Relaxed structures: Hf2TiSi2

In Hf2TiSi2, a fraction x of the Si atoms was replaced by Ge. Every composition used one cell of 10 atoms with 4 of these sites, and the atoms and the lattice relaxed.

Hf2TiSi2 (P4/mbm), relaxed in PBEsol (our DFT code):
{"group": "P4/mbm", "cell": {"a": 6.762, "c": 3.671}, "sites": [["Hf", "4g", 0.174, 0.674, 0], ["Si", "4h", 0.1264, 0.3736, 0.5], ["Ti", "2b", 0, 0, 0.5]]}

Hf2TiSi2 (P4/mbm), relaxed in SCAN+rVV10 (VASP):
{"group": "P4/mbm", "cell": {"a": 6.771, "c": 3.673}, "sites": [["Hf", "4g", 0.1742, 0.6742, 0], ["Si", "4h", 0.126, 0.374, 0.5], ["Ti", "2b", 0, 0, 0.5]]}

Hf2TiSi2 (P4/mbm), relaxed in HSE06 (our DFT code):
{"group": "P4/mbm", "cell": {"a": 6.794, "c": 3.709}, "sites": [["Hf", "4g", 0.174, 0.674, 0], ["Si", "4h", 0.1265, 0.3735, 0.5], ["Ti", "2b", 0, 0, 0.5]]}

Hf2TiSi2 (P4/mbm), relaxed in HISS (our DFT code):
{"group": "P4/mbm", "cell": {"a": 6.77, "c": 3.702}, "sites": [["Hf", "4g", 0.1741, 0.6741, 0], ["Si", "4h", 0.1263, 0.3737, 0.5], ["Ti", "2b", 0, 0, 0.5]]}

Hf2TiSi2 (P4/mbm), relaxed in optB88-vdW (CP2K):
{"group": "P4/mbm", "cell": {"a": 6.817, "c": 3.724}, "sites": [["Hf", "4g", 0.1747, 0.6747, 0], ["Si", "4h", 0.1265, 0.3735, 0.5], ["Ti", "2b", 0, 0, 0.5]]}

Hf4Ti2Si3Ge (Amm2), relaxed in PBEsol (our DFT code):
{"group": "Amm2", "cell": {"a": 3.685, "b": 9.587, "c": 9.608}, "sites": [["Ge", "2b", 0.5, 0, 0.8715], ["Hf", "2a", 0, 0, 0.3263], ["Hf", "2a", 0, 0, 0.6703], ["Hf", "4d", 0, 0.1749, 0.0029], ["Si", "2b", 0.5, 0, 0.1291], ["Si", "4e", 0.5, 0.1267, 0.4995], ["Ti", "4e", 0.5, 0.2484, 0.249]]}

Hf4Ti2Si3Ge (Amm2), relaxed in SCAN+rVV10 (VASP):
{"group": "Amm2", "cell": {"a": 3.682, "b": 9.589, "c": 9.623}, "sites": [["Ge", "2b", 0.5, 0, 0.8714], ["Hf", "2a", 0, 0, 0.3263], ["Hf", "2a", 0, 0, 0.6709], ["Hf", "4d", 0, 0.1747, 0.0022], ["Si", "2b", 0.5, 0, 0.1289], ["Si", "4e", 0.5, 0.1265, 0.5], ["Ti", "4e", 0.5, 0.248, 0.249]]}

Hf4Ti2Si3Ge (Amm2), relaxed in HSE06 (our DFT code):
{"group": "Amm2", "cell": {"a": 3.721, "b": 9.635, "c": 9.656}, "sites": [["Ge", "2b", 0.5, 0, 0.8716], ["Hf", "2a", 0, 0, 0.3262], ["Hf", "2a", 0, 0, 0.6703], ["Hf", "4d", 0, 0.175, 0.0029], ["Si", "2b", 0.5, 0, 0.1293], ["Si", "4e", 0.5, 0.1268, 0.4996], ["Ti", "4e", 0.5, 0.2484, 0.2488]]}

Hf4Ti2Si3Ge (Amm2), relaxed in HISS (our DFT code):
{"group": "Amm2", "cell": {"a": 3.713, "b": 9.6, "c": 9.619}, "sites": [["Ge", "2b", 0.5, 0, 0.8719], ["Hf", "2a", 0, 0, 0.326], ["Hf", "2a", 0, 0, 0.6706], ["Hf", "4d", 0, 0.1752, 0.0028], ["Si", "2b", 0.5, 0, 0.129], ["Si", "4e", 0.5, 0.1266, 0.4996], ["Ti", "4e", 0.5, 0.2484, 0.2488]]}

Hf4Ti2Si3Ge (Amm2), relaxed in optB88-vdW (CP2K):
{"group": "Amm2", "cell": {"a": 3.74, "b": 9.669, "c": 9.7}, "sites": [["Ge", "2b", 0.5, 0, 0.8705], ["Hf", "2a", 0, 0, 0.3259], ["Hf", "2a", 0, 0, 0.6696], ["Hf", "4d", 0, 0.1756, 0.0037], ["Si", "2b", 0.5, 0, 0.1299], ["Si", "4e", 0.5, 0.1272, 0.4995], ["Ti", "4e", 0.5, 0.248, 0.2488]]}

Hf2TiSiGe (Pmc21), relaxed in PBEsol (our DFT code):
{"group": "Pmc2_1", "cell": {"a": 3.698, "b": 6.816, "c": 6.807}, "sites": [["Ge", "2b", 0.5, 0.3785, 0.1295], ["Hf", "2a", 0, 0.0726, 0.1718], ["Hf", "2a", 0, 0.4177, 0.8257], ["Si", "2b", 0.5, 0.1199, 0.8709], ["Ti", "2b", 0.5, 0.2467, 0.5021]]}

Hf2TiSiGe (Pmc21), relaxed in SCAN+rVV10 (VASP):
{"group": "Pmc2_1", "cell": {"a": 3.687, "b": 6.821, "c": 6.814}, "sites": [["Ge", "2b", 0.5, 0.3788, 0.129], ["Hf", "2a", 0, 0.0739, 0.1723], ["Hf", "2a", 0, 0.4184, 0.8259], ["Si", "2b", 0.5, 0.1202, 0.8707], ["Ti", "2b", 0.5, 0.2465, 0.5021]]}

Hf2TiSiGe (Pmc21), relaxed in HSE06 (our DFT code):
{"group": "Pmc2_1", "cell": {"a": 3.733, "b": 6.853, "c": 6.843}, "sites": [["Ge", "2b", 0.5, 0.3784, 0.1294], ["Hf", "2a", 0, 0.0725, 0.1719], ["Hf", "2a", 0, 0.4178, 0.8256], ["Si", "2b", 0.5, 0.1199, 0.8707], ["Ti", "2b", 0.5, 0.2466, 0.5024]]}

Hf2TiSiGe (Pmc21), relaxed in HISS (our DFT code):
{"group": "Pmc2_1", "cell": {"a": 3.724, "b": 6.826, "c": 6.817}, "sites": [["Ge", "2b", 0.5, 0.378, 0.129], ["Hf", "2a", 0, 0.0722, 0.1722], ["Hf", "2a", 0, 0.4183, 0.8254], ["Si", "2b", 0.5, 0.1203, 0.871], ["Ti", "2b", 0.5, 0.2467, 0.5025]]}

Hf2TiSiGe (Pmc21), relaxed in optB88-vdW (CP2K):
{"group": "Pmc2_1", "cell": {"a": 3.754, "b": 6.887, "c": 6.876}, "sites": [["Ge", "2b", 0.5, 0.3796, 0.1308], ["Hf", "2a", 0, 0.0713, 0.1715], ["Hf", "2a", 0, 0.4165, 0.8252], ["Si", "2b", 0.5, 0.1189, 0.8699], ["Ti", "2b", 0.5, 0.2458, 0.5025]]}

Hf4Ti2SiGe3 (Amm2), relaxed in PBEsol (our DFT code):
{"group": "Amm2", "cell": {"a": 3.709, "b": 9.681, "c": 9.66}, "sites": [["Ge", "2b", 0.5, 0, 0.6295], ["Ge", "4e", 0.5, 0.1318, 0.0005], ["Hf", "2a", 0, 0, 0.1754], ["Hf", "2a", 0, 0, 0.8283], ["Hf", "4d", 0, 0.1705, 0.4968], ["Si", "2b", 0.5, 0, 0.3699], ["Ti", "4e", 0.5, 0.2483, 0.2511]]}

Hf4Ti2SiGe3 (Amm2), relaxed in SCAN+rVV10 (VASP):
{"group": "Amm2", "cell": {"a": 3.691, "b": 9.678, "c": 9.67}, "sites": [["Ge", "2b", 0.5, 0, 0.6294], ["Ge", "4e", 0.5, 0.1316, 0.0004], ["Hf", "2a", 0, 0, 0.175], ["Hf", "2a", 0, 0, 0.828], ["Hf", "4d", 0, 0.1707, 0.4974], ["Si", "2b", 0.5, 0, 0.37], ["Ti", "4e", 0.5, 0.2482, 0.251]]}

Hf4Ti2SiGe3 (Amm2), relaxed in HSE06 (our DFT code):
{"group": "Amm2", "cell": {"a": 3.744, "b": 9.733, "c": 9.716}, "sites": [["Ge", "2b", 0.5, 0, 0.6294], ["Ge", "4e", 0.5, 0.1316, 0.0005], ["Hf", "2a", 0, 0, 0.1757], ["Hf", "2a", 0, 0, 0.828], ["Hf", "4d", 0, 0.1707, 0.4968], ["Si", "2b", 0.5, 0, 0.3699], ["Ti", "4e", 0.5, 0.2482, 0.2512]]}

Hf4Ti2SiGe3 (Amm2), relaxed in HISS (our DFT code):
{"group": "Amm2", "cell": {"a": 3.734, "b": 9.694, "c": 9.677}, "sites": [["Ge", "2b", 0.5, 0, 0.629], ["Ge", "4e", 0.5, 0.1312, 0.0005], ["Hf", "2a", 0, 0, 0.176], ["Hf", "2a", 0, 0, 0.8277], ["Hf", "4d", 0, 0.1711, 0.4969], ["Si", "2b", 0.5, 0, 0.3702], ["Ti", "4e", 0.5, 0.2483, 0.2512]]}

Hf4Ti2SiGe3 (Amm2), relaxed in optB88-vdW (CP2K):
{"group": "Amm2", "cell": {"a": 3.767, "b": 9.79, "c": 9.77}, "sites": [["Ge", "2b", 0.5, 0, 0.631], ["Ge", "4e", 0.5, 0.1333, 0.0007], ["Hf", "2a", 0, 0, 0.1762], ["Hf", "2a", 0, 0, 0.8286], ["Hf", "4d", 0, 0.1699, 0.4958], ["Si", "2b", 0.5, 0, 0.3686], ["Ti", "4e", 0.5, 0.2479, 0.2513]]}

Hf2TiGe2 (P4/mbm), relaxed in PBEsol (our DFT code):
{"group": "P4/mbm", "cell": {"a": 6.866, "c": 3.72}, "sites": [["Ge", "4h", 0.1324, 0.3676, 0.5], ["Hf", "4g", 0.1711, 0.6711, 0], ["Ti", "2b", 0, 0, 0.5]]}

Hf2TiGe2 (P4/mbm), relaxed in SCAN+rVV10 (VASP):
{"group": "P4/mbm", "cell": {"a": 6.869, "c": 3.694}, "sites": [["Ge", "4h", 0.1327, 0.3673, 0.5], ["Hf", "4g", 0.1711, 0.6711, 0], ["Ti", "2b", 0, 0, 0.5]]}

Hf2TiGe2 (P4/mbm), relaxed in HSE06 (our DFT code):
{"group": "P4/mbm", "cell": {"a": 6.905, "c": 3.754}, "sites": [["Ge", "4h", 0.1322, 0.3678, 0.5], ["Hf", "4g", 0.1715, 0.6715, 0], ["Ti", "2b", 0, 0, 0.5]]}

Hf2TiGe2 (P4/mbm), relaxed in HISS (our DFT code):
{"group": "P4/mbm", "cell": {"a": 6.877, "c": 3.743}, "sites": [["Ge", "4h", 0.1318, 0.3682, 0.5], ["Hf", "4g", 0.1719, 0.6719, 0], ["Ti", "2b", 0, 0, 0.5]]}

Hf2TiGe2 (P4/mbm), relaxed in optB88-vdW (CP2K):
{"group": "P4/mbm", "cell": {"a": 6.951, "c": 3.779}, "sites": [["Ge", "4h", 0.1341, 0.3659, 0.5], ["Hf", "4g", 0.1708, 0.6708, 0], ["Ti", "2b", 0, 0, 0.5]]}
